Computed properties of NaLu2NbO6 (P21/c)

This crystal was derived from LiLa2NbO6 (P21/c) by replacing La by Lu, then replacing Li by Na.

How was it computed?
We optimised the atoms and lattice with plane-wave PBEsol in our DFT code, keeping the symmetry. We then ran the hybrid HSE06 (our DFT code) and r2SCAN (VASP) on the result. For comparison we relaxed it with the machine-learned potential MACE-MPA-0.

Computing times, on virtual CPUs of a shared AMD EPYC server
Method | k-points | One run
PBEsol (our DFT code) | 5×4×3 | 56 s on 1 CPU
r2SCAN (VASP) | 5×4×3 | not given
HSE06 (our DFT code) | 3×2×2 | 1.7 min on 1 CPU
MACE-MPA-0 | n/a | under 1 s on 1 CPU
One run is the wall time to compute the 20-atom cell from scratch, at fixed geometry with those k-points, plus any analysis of its bands, orbitals and charges, which differs between methods.

Where are the atoms?
data_NaLu2NbO6
_symmetry_space_group_name_H-M 'P21/c'
_symmetry_Int_Tables_number 14
_cell_length_a 5.319
_cell_length_b 5.612
_cell_length_c 9.68
_cell_angle_alpha 90
_cell_angle_beta 121.78
_cell_angle_gamma 90
loop_
_atom_site_label
_atom_site_fract_x
_atom_site_fract_y
_atom_site_fract_z
Na1 0 0 0
O1 0.8562 0.3161 0.065
O2 0.2277 0.28 0.3971
O3 0.5516 0.4083 0.2135
Nb1 0.5 0 0.5
Lu1 0.2046 0.5633 0.2392

Na has 6 O at 2.15 to 2.58 Å; Lu has 6 O at 2.16 to 2.52 Å; Nb has 6 O at 1.95 to 2.01 Å.

What is known of its stability?
At 0 K, PBEsol finds it unstable against strain.

What does the calculation predict?
Band gap (eV): PBEsol gives 3.67, HSE06 gives 5.29, r2SCAN gives 4.12
Formation energy (eV/atom): PBEsol gives −3.029, MACE-MPA-0 gives −3.160
Volume per atom (Å³): PBEsol gives 12.28, MACE-MPA-0 gives 13.04
Harmonic-mean electron mass (m_e): PBEsol gives 1.499, r2SCAN gives 1.617
Long-wavelength refractive index: PBEsol gives 2.13
Highest TO phonon at Γ (cm⁻¹): PBEsol gives 738, MACE-MPA-0 gives 717

In PBEsol the gap is nearly direct; the valence edge is mainly O p; the conduction edge is mainly Nb d.